Computed properties of Ba2RuPbS6 (P4/mmm)

Ba2RuPbS6 was derived from Ba2FePbO6 (P4/mmm) by replacing O by S, then replacing Fe by Ru.

The geometry is from r2SCAN (VASP, 520 eV cutoff) under symmetry constraints. Single-point runs followed with the hybrid HSE06 (VASP). Values from PBEsol (GPAW) follow a separate relaxation.

Computing times, on virtual CPUs of a shared Intel Xeon server
Method | k-points | One run
r2SCAN (VASP) | 6×6×3 | not given
PBEsol (GPAW) | 6×6×3 | 2.3 min on 4 CPUs
r2SCAN+SOC (VASP) | 6×6×3 | not given
SCAN+rVV10 (VASP) | 6×6×3 | not given
HSE06 (VASP) | 6×6×4 | not given
PBEsol+DMFT (w2dynamics) | 8×8×4 | not given
One run is the wall time to compute the 10-atom cell from scratch, at fixed geometry with those k-points, plus any analysis of its bands, orbitals and charges, which differs between methods. HSE06 (VASP) takes its exact exchange from every second k-point along each axis. DMFT's k-points and times are for primitive cells, which can have fewer atoms, and one run covers its bands and all the iterations of its loop.

A machine-learned potential finds that this structure, once disturbed, distorts and gains at least 194 meV per atom. r2SCAN tends to overstate a metal's moments. The formation energy's elemental references include the S8 molecule. Optical values are for the mean permittivity over polarisations, from direct transitions, broadened by 0.1 eV or more, and lack excitons, local fields and phonons. They have a k-mesh of their own (10×10×4), which can leave them a few per cent off. Free electrons have Gaussian fillings of 0.2 eV here, and an assumed damping of 0.1 eV. In tests on known metals, the reflectance of orange or red light was typically 5 points off, but up to 30 in coloured ones such as copper and gold. Where d or f shells are partly filled, semilocal DFT can put their empty levels several eV too low, or make an insulator a metal, and the spectrum is then far off. In tests on known crystals, the index and extinction at 193 nm were typically 0.1 off, and at times 0.6. HSE06 tends to make a metal's bands too wide and its moments too large, so a GGA is often nearer to measurement. The spins were started parallel, and another order may lie lower.

The crystal is tetragonal (P4/mmm). Its primitive cell in fractional coordinates:
a, b, c = 5.013, 5.013, 10.052 Å; α, β, γ = 90°, 90°, 90°
S 0 0.5 0.5
S 0.5 0 0.5
S 0 0.5 0
S 0.5 0 0
S 0.5 0.5 0.2715
S 0.5 0.5 0.7285
Ru 0.5 0.5 0.5
Ba 0 0 0.2647
Ba 0 0 0.7353
Pb 0.5 0.5 0

Property | r2SCAN | HSE06 | PBEsol
Formation energy (eV/atom) | −0.953 | n/a | −0.769
Spin moment per atom (μB) | 0.31 | 0.31 | 0.30
Volume per atom (Å³) | 25.26 | n/a | 24.44
Reflectance at 589 nm (%) | 27.1 | n/a | 24.9
Refractive index at 589 nm | 1.77 | n/a | 1.82
Extinction coefficient at 193 nm | 1.53 | n/a | 1.56

It has no band gap in r2SCAN, and the states at the Fermi level are mainly S p and Ru d. It has none in HSE06 either. Local-orbital BLYP in the program SIESTA disagrees on the volume per atom, giving 28.37 Å³. Dynamical mean-field theory (PBEsol+DMFT in w2dynamics; U = 4.7 eV and J = 0.62 eV on Ru d; a static U of 3 eV on S p) describes the paramagnet at 600 K. Such results depend on U and J, and some true Mott insulators stay metals. The paramagnet is a bad metal, in which d electrons of Ru scatter too strongly to form quasiparticles, so it has no mass enhancement. It has unscreened d moments of up to 1.8 μB.

At 0 K, the machine-learned potential MACE-MPA-0 finds it unstable, with imaginary vibration at the zone centre (down to 237i cm⁻¹).